Crystal record: PdMn2O4 (Pbam)

The starting structure is that of Cd2PbO4 (Pbam), with Cd replaced by Mn, and Pb replaced by Pd.

VASP relaxed the atoms and the lattice in PBE+U, with PBE PAW potentials (O, Mn_pv, Pd), a 520 eV cutoff, Gaussian smearing of 0.05 eV, U = 3.9 eV on Mn d and 4×4×3 k-points along the computed cell's own vectors. r2SCAN was run once at that geometry, with no U, from the same starting spins. The spins are collinear and spin–orbit coupling is left out, so no moment has an orbital part. An atom's moment is the part within a sphere round it, so the atoms' moments needn't add up to the cell's. In a test, such moments on V to Ni lay typically 0.2 to 0.4 μB from measured ordered moments. In a test, a search of spin orders like the one below ended with antiparallel spins for three in four known antiferromagnets, and with parallel ones for seven in eight ferromagnets.

Computing times, on virtual CPUs of a shared server
Method | k-points | Work | Runs | Total CPU time
PBE+U (VASP) | 4×4×3 | 1 cell of 28 atoms, relaxed | 9 | 5 h
r2SCAN (VASP) | 4×4×3 | 1 cell of 28 atoms, fixed geometry | 1 | 72 min
A total includes any relaxation, mostly from another method's geometry, and further runs for band edges, spin states, other properties or references, whose cells and meshes can differ.

In a metal, r2SCAN tends to overstate moments. The PBE+U formation energy is against the pure elements, each relaxed by the same method but with no U on Mn. It includes the fitted corrections of Wang et al. (2021) that the Materials Project uses: −0.687 eV for each O and −1.668 eV for each Mn. In a test on known compounds, such values lay typically 0.05 eV per atom from measured enthalpies, and over 0.18 in one case of ten. It doesn't show whether the crystal is stable against other compounds.

The crystal is orthorhombic (Pbam). Its 28-atom cell in JSON:
{"lattice_angstrom": [[-5.3482, 0.0, 0.0], [0.0, 0.0, -6.1533], [0.0, -9.5433, 0.0]], "species": ["O", "O", "O", "O", "O", "O", "O", "O", "O", "O", "O", "O", "O", "O", "O", "O", "Mn", "Mn", "Mn", "Mn", "Mn", "Mn", "Mn", "Mn", "Pd", "Pd", "Pd", "Pd"], "fractional": [[0.3588, 0.0, 0.1983], [0.2568, 0.75, 0.9637], [0.2432, 0.75, 0.4637], [0.1412, 0.0, 0.6983], [0.8588, 0.0, 0.3017], [0.7568, 0.75, 0.5363], [0.7432, 0.75, 0.0363], [0.6412, 0.0, 0.8017], [0.3588, 0.5, 0.1983], [0.2568, 0.25, 0.9637], [0.2432, 0.25, 0.4637], [0.1412, 0.5, 0.6983], [0.8588, 0.5, 0.3017], [0.7568, 0.25, 0.5363], [0.7432, 0.25, 0.0363], [0.6412, 0.5, 0.8017], [0.4382, 0.75, 0.679], [0.0618, 0.75, 0.179], [0.9382, 0.75, 0.821], [0.5618, 0.75, 0.321], [0.4382, 0.25, 0.679], [0.0618, 0.25, 0.179], [0.9382, 0.25, 0.821], [0.5618, 0.25, 0.321], [0.5, 0.0, 0.0], [0.0, 0.0, 0.5], [0.5, 0.5, 0.0], [0.0, 0.5, 0.5]]}

Spin moments in μB, in the same order of atoms:
PBE+U: 0.00 0.01 0.01 0.00 0.00 −0.01 −0.01 0.00 0.00 −0.01 −0.01 0.00 0.00 0.01 0.01 0.00 4.57 4.57 −4.57 −4.57 −4.57 −4.57 4.57 4.57 0.00 0.00 0.00 0.00
r2SCAN: 0.00 0.01 0.01 0.00 0.00 −0.01 −0.01 0.00 0.00 −0.01 −0.01 0.00 0.00 0.01 0.01 0.00 4.44 4.44 −4.44 −4.44 −4.44 −4.44 4.44 4.44 0.00 0.00 0.00 0.00

Property | Method and value
Net spin moment of the 28-atom cell | PBE+U gives 0.00 μB, r2SCAN gives 0.00 μB
Formation energy | PBE+U gives −1.560 eV/atom
Volume | PBE+U gives 11.22 Å³ per atom

In PBE+U the state given has antiparallel spins that cancel, and no gap or one of under 0.1 eV. Its spins started with sizes of 5 μB on Mn. The cell was doubled to hold this order. The crystal was first relaxed from a start with parallel spins, and two other patterns of signs were then tried at that geometry. The lower lay 56 meV per atom of Mn below the first state, so it was relaxed in its turn and is the one given. The first had parallel spins, with a net moment of 39.65 μB for this cell. An order that wasn't tried may lie lower. The relaxation kept the symmetry of the atoms and their starting spins. Any distortions of under 0.02 Å were then averaged out.